Relaxed structures: WGeSi2O8

In WGeSi2O8, every Ge atom was replaced by Ti, Zr, Hf or Pb. Each began in the structure of WGeSi2O8, and the atoms and the lattice relaxed within its symmetry.

WGeSi2O8 (Pm), relaxed in PBE (VASP):
{"group": "Pm", "cell": {"a": 4.47, "b": 2.753, "c": 9.042, "beta": 91.39}, "sites": [["Ge", "1a", 0.0056, 0, 0.9831], ["O", "1a", 0.2509, 0, 0.372], ["O", "1a", 0.3297, 0, 0.8349], ["O", "1a", 0.6799, 0, 0.6506], ["O", "1a", 0.7448, 0, 0.1451], ["O", "1b", 0.1768, 0.5, 0.6084], ["O", "1b", 0.2203, 0.5, 0.0831], ["O", "1b", 0.7972, 0.5, 0.4249], ["O", "1b", 0.8081, 0.5, 0.8832], ["Si", "1a", 0.9915, 0, 0.5159], ["Si", "1b", 0.498, 0.5, 0.7424], ["W", "1b", 0.4971, 0.5, 0.2564]]}

WZrSi2O8 (Pm), held on the lattice of WGeSi2O8, relaxed in PBE (VASP):
{"group": "Pm", "cell": {"a": 4.472, "b": 2.748, "c": 9.052, "beta": 91.39}, "sites": [["O", "1a", 0.264, 0, 0.3807], ["O", "1a", 0.3108, 0, 0.8169], ["O", "1a", 0.6699, 0, 0.636], ["O", "1a", 0.7722, 0, 0.1772], ["O", "1b", 0.1701, 0.5, 0.6056], ["O", "1b", 0.2811, 0.5, 0.0921], ["O", "1b", 0.7546, 0.5, 0.8666], ["O", "1b", 0.8102, 0.5, 0.4251], ["Si", "1a", 0.9854, 0, 0.5189], ["Si", "1b", 0.4856, 0.5, 0.7304], ["W", "1b", 0.4987, 0.5, 0.2686], ["Zr", "1a", 0.9974, 0, 0.9819]]}
